Relaxed structures: Sc3BPb

In Sc3BPb, one Pb atom in 7 was replaced by Mg, Al or As. All runs used one cell of 35 atoms, in which the atoms and the lattice relaxed.

Sc3BPb (R-3m), relaxed in r2SCAN (VASP):
{"group": "R-3m", "cell": {"a": 6.616, "c": 8.098}, "sites": [["B", "3b", 0, 0, 0.5], ["Pb", "3a", 0, 0, 0], ["Sc", "9e", 0, 0.5, 0]]}

Sc3BPb (R-3m), relaxed in PBEsol (VASP):
{"group": "R-3m", "cell": {"a": 6.549, "c": 8.019}, "sites": [["B", "3b", 0, 0, 0.5], ["Pb", "3a", 0, 0, 0], ["Sc", "9e", 0, 0.5, 0]]}

Sc3BPb (R-3m), relaxed in vdW-DF3-opt1 (Quantum ESPRESSO):
{"group": "R-3m", "cell": {"a": 6.543, "c": 8.01}, "sites": [["B", "3b", 0, 0, 0.5], ["Pb", "3a", 0, 0, 0], ["Sc", "9e", 0, 0.5, 0]]}

Mg substituting for Pb in Sc3BPb (R-3m), 1 in 7, spin-polarized, relaxed in r2SCAN (VASP):
{"group": "R-3", "cell": {"a": 17.541, "c": 8.126}, "sites": [["B", "3b", 0, 0, 0.5], ["B", "18f", 0.0477, 0.2385, 0.1666], ["Mg", "3a", 0, 0, 0], ["Pb", "18f", 0.0475, 0.238, 0.667], ["Sc", "9e", 0, 0.5, 0], ["Sc", "18f", 0.0238, 0.119, 0.3332], ["Sc", "18f", 0.0241, 0.6196, 0.3323], ["Sc", "18f", 0.0717, 0.8568, 0.9997]]}

Mg substituting for Pb in Sc3BPb (R-3m), 1 in 7, spin-polarized, relaxed in PBEsol (VASP):
{"group": "R-3", "cell": {"a": 17.368, "c": 8.042}, "sites": [["B", "3b", 0, 0, 0.5], ["B", "18f", 0.0476, 0.2383, 0.1666], ["Mg", "3a", 0, 0, 0], ["Pb", "18f", 0.0475, 0.2379, 0.6672], ["Sc", "9e", 0, 0.5, 0], ["Sc", "18f", 0.0238, 0.1193, 0.334], ["Sc", "18f", 0.0242, 0.6197, 0.3319], ["Sc", "18f", 0.072, 0.8565, 0.9995]]}

Al substituting for Pb in Sc3BPb (R-3m), 1 in 7, relaxed in r2SCAN (VASP):
{"group": "R-3", "cell": {"a": 17.484, "c": 8.088}, "sites": [["Al", "3a", 0, 0, 0], ["B", "3b", 0, 0, 0.5], ["B", "18f", 0.0476, 0.2382, 0.1667], ["Pb", "18f", 0.0477, 0.2384, 0.666], ["Sc", "9e", 0, 0.5, 0], ["Sc", "18f", 0.0232, 0.1176, 0.3298], ["Sc", "18f", 0.0236, 0.6186, 0.3342], ["Sc", "18f", 0.0703, 0.8589, 0.0005]]}

Al substituting for Pb in Sc3BPb (R-3m), 1 in 7, relaxed in PBEsol (VASP):
{"group": "R-3", "cell": {"a": 17.311, "c": 8.008}, "sites": [["Al", "3a", 0, 0, 0], ["B", "3b", 0, 0, 0.5], ["B", "18f", 0.0477, 0.2383, 0.1667], ["Pb", "18f", 0.0477, 0.2384, 0.6659], ["Sc", "9e", 0, 0.5, 0], ["Sc", "18f", 0.0233, 0.1176, 0.33], ["Sc", "18f", 0.0236, 0.6187, 0.3341], ["Sc", "18f", 0.0704, 0.8588, 0.0004]]}

As substituting for Pb in Sc3BPb (R-3m), 1 in 7, relaxed in r2SCAN (VASP):
{"group": "R-3", "cell": {"a": 17.437, "c": 8.073}, "sites": [["As", "3a", 0, 0, 0], ["B", "3b", 0, 0, 0.5], ["B", "18f", 0.0474, 0.2373, 0.1664], ["Pb", "18f", 0.0475, 0.2379, 0.6667], ["Sc", "9e", 0, 0.5, 0], ["Sc", "18f", 0.0235, 0.1184, 0.3319], ["Sc", "18f", 0.0237, 0.6185, 0.334], ["Sc", "18f", 0.0709, 0.8583, 0.0001]]}

As substituting for Pb in Sc3BPb (R-3m), 1 in 7, relaxed in PBEsol (VASP):
{"group": "R-3", "cell": {"a": 17.26, "c": 7.995}, "sites": [["As", "3a", 0, 0, 0], ["B", "3b", 0, 0, 0.5], ["B", "18f", 0.0475, 0.2374, 0.1665], ["Pb", "18f", 0.0475, 0.238, 0.6665], ["Sc", "9e", 0, 0.5, 0], ["Sc", "18f", 0.0234, 0.1182, 0.3315], ["Sc", "18f", 0.0237, 0.6185, 0.3341], ["Sc", "18f", 0.0707, 0.8585, 0.0001]]}

As substituting for Pb in Sc3BPb (R-3m), 1 in 7, relaxed in vdW-DF3-opt1 (Quantum ESPRESSO):
{"group": "R-3", "cell": {"a": 17.244, "c": 7.988}, "sites": [["As", "3a", 0, 0, 0], ["B", "3b", 0, 0, 0.5], ["B", "18f", 0.0475, 0.2374, 0.1664], ["Pb", "18f", 0.0475, 0.238, 0.6665], ["Sc", "9e", 0, 0.5, 0], ["Sc", "18f", 0.0235, 0.1182, 0.3315], ["Sc", "18f", 0.0237, 0.6185, 0.3341], ["Sc", "18f", 0.0708, 0.8585, 0.0001]]}
